Relaxed structures: SbNbO4

Hydrostatic pressure was applied to SbNbO4. The atoms and the lattice relaxed at each pressure.

SbNbO4 (Cmmm), at 4 GPa, relaxed in PBEsol (Quantum ESPRESSO):
{"group": "Cmmm", "cell": {"a": 6.969, "b": 7.052, "c": 3.166}, "sites": [["Nb", "2a", 0, 0, 0], ["O", "4g", 0.2221, 0.5, 0], ["O", "4j", 0, 0.1815, 0.5], ["Sb", "2c", 0, 0.5, 0.5]]}

SbNbO4 (Cmmm), at 8 GPa, relaxed in PBEsol (Quantum ESPRESSO):
{"group": "Cmmm", "cell": {"a": 6.917, "b": 6.98, "c": 3.151}, "sites": [["Nb", "2a", 0, 0, 0], ["O", "4g", 0.2212, 0.5, 0], ["O", "4j", 0, 0.1832, 0.5], ["Sb", "2c", 0, 0.5, 0.5]]}

SbNbO4 (Cmmm), at 12 GPa, relaxed in PBEsol (Quantum ESPRESSO):
{"group": "Cmmm", "cell": {"a": 6.861, "b": 6.91, "c": 3.136}, "sites": [["Nb", "2a", 0, 0, 0], ["O", "4g", 0.2199, 0.5, 0], ["O", "4j", 0, 0.1852, 0.5], ["Sb", "2c", 0, 0.5, 0.5]]}
